Relaxed structures: W2SSe3

In W2SSe3, every W atom was replaced by Mo or Sn. Each began in the structure of W2SSe3, and the atoms and the lattice relaxed within its symmetry.

W2SSe3 (P-6m2), relaxed in LDA (SIESTA):
{"group": "P-6m2", "cell": {"a": 3.234, "c": 25.065}, "sites": [["S", "2g", 0, 0, 0.0612], ["Se", "2g", 0, 0, 0.432], ["Se", "2h", "1/3", "2/3", 0.1777], ["Se", "2h", "1/3", "2/3", 0.3138], ["W", "1c", "1/3", "2/3", 0], ["W", "1d", "1/3", "2/3", 0.5], ["W", "2g", 0, 0, 0.2458]]}

Mo2SSe3 (P-6m2), relaxed in r2SCAN+D3(BJ) (VASP):
{"group": "P-6m2", "cell": {"a": 3.267, "c": 25.672}, "sites": [["Mo", "1c", "1/3", "2/3", 0], ["Mo", "1d", "1/3", "2/3", 0.5], ["Mo", "2g", 0, 0, 0.2457], ["S", "2g", 0, 0, 0.0594], ["Se", "2g", 0, 0, 0.435], ["Se", "2h", "1/3", "2/3", 0.1806], ["Se", "2h", "1/3", "2/3", 0.3107]]}

Mo2SSe3 (P-6m2), relaxed in LDA (SIESTA):
{"group": "P-6m2", "cell": {"a": 3.234, "c": 25.104}, "sites": [["Mo", "1c", "1/3", "2/3", 0], ["Mo", "1d", "1/3", "2/3", 0.5], ["Mo", "2g", 0, 0, 0.2452], ["S", "2g", 0, 0, 0.0609], ["Se", "2g", 0, 0, 0.4325], ["Se", "2h", "1/3", "2/3", 0.1778], ["Se", "2h", "1/3", "2/3", 0.3127]]}

Sn2SSe3 (P-6m2), unstable to distortion according to a learned potential, relaxed in r2SCAN+D3(BJ) (VASP):
{"group": "P-6m2", "cell": {"a": 3.726, "c": 24.466}, "sites": [["S", "2g", 0, 0, 0.065], ["Se", "2g", 0, 0, 0.43], ["Se", "2h", "1/3", "2/3", 0.1784], ["Se", "2h", "1/3", "2/3", 0.3182], ["Sn", "1c", "1/3", "2/3", 0], ["Sn", "1d", "1/3", "2/3", 0.5], ["Sn", "2g", 0, 0, 0.248]]}

Sn2SSe3 (P-6m2), unstable to distortion according to a learned potential, relaxed in PBE+D3(BJ) (GPAW) (doubtful: it relaxed to a cell whose proportions differ from the given one's by over 8%):
{"group": "P-6m2", "cell": {"a": 3.771, "c": 22.907}, "sites": [["S", "2g", 0, 0, 0.0704], ["Se", "2g", 0, 0, 0.4239], ["Se", "2h", "1/3", "2/3", 0.1732], ["Se", "2h", "1/3", "2/3", 0.3248], ["Sn", "1c", "1/3", "2/3", 0], ["Sn", "1d", "1/3", "2/3", 0.5], ["Sn", "2g", 0, 0, 0.2475]]}

Sn2SSe3 (P-6m2), unstable to distortion according to a learned potential, relaxed in LDA (SIESTA) (doubtful: it relaxed to a cell whose proportions differ from the given one's by over 8%):
{"group": "P-6m2", "cell": {"a": 3.791, "c": 22.582}, "sites": [["S", "2g", 0, 0, 0.0719], ["Se", "2g", 0, 0, 0.4225], ["Se", "2h", "1/3", "2/3", 0.169], ["Se", "2h", "1/3", "2/3", 0.3235], ["Sn", "1c", "1/3", "2/3", 0], ["Sn", "1d", "1/3", "2/3", 0.5], ["Sn", "2g", 0, 0, 0.2454]]}

Sn2SSe3 (P-6m2), held on the lattice of W2SSe3, relaxed in r2SCAN+D3(BJ) (VASP):
{"group": "P-6m2", "cell": {"a": 3.264, "c": 25.824}, "sites": [["S", "2g", 0, 0, 0.0639], ["Se", "2g", 0, 0, 0.4242], ["Se", "2h", "1/3", "2/3", 0.1681], ["Se", "2h", "1/3", "2/3", 0.3207], ["Sn", "1c", "1/3", "2/3", 0], ["Sn", "1d", "1/3", "2/3", 0.5], ["Sn", "2g", 0, 0, 0.2441]]}

Sn2SSe3 (P-6m2), held on the lattice of W2SSe3, relaxed in PBE+D3(BJ) (GPAW):
{"group": "P-6m2", "cell": {"a": 3.245, "c": 25.25}, "sites": [["S", "2g", 0, 0, 0.0676], ["Se", "2g", 0, 0, 0.4155], ["Se", "2h", "1/3", "2/3", 0.161], ["Se", "2h", "1/3", "2/3", 0.3295], ["Sn", "1c", "1/3", "2/3", 0], ["Sn", "1d", "1/3", "2/3", 0.5], ["Sn", "2g", 0, 0, 0.2428]]}

Sn2SSe3 (P-6m2), held on the lattice of W2SSe3, relaxed in LDA (SIESTA):
{"group": "P-6m2", "cell": {"a": 3.234, "c": 25.07}, "sites": [["S", "2g", 0, 0, 0.0702], ["Se", "2g", 0, 0, 0.4151], ["Se", "2h", "1/3", "2/3", 0.1553], ["Se", "2h", "1/3", "2/3", 0.3257], ["Sn", "1c", "1/3", "2/3", 0], ["Sn", "1d", "1/3", "2/3", 0.5], ["Sn", "2g", 0, 0, 0.2407]]}
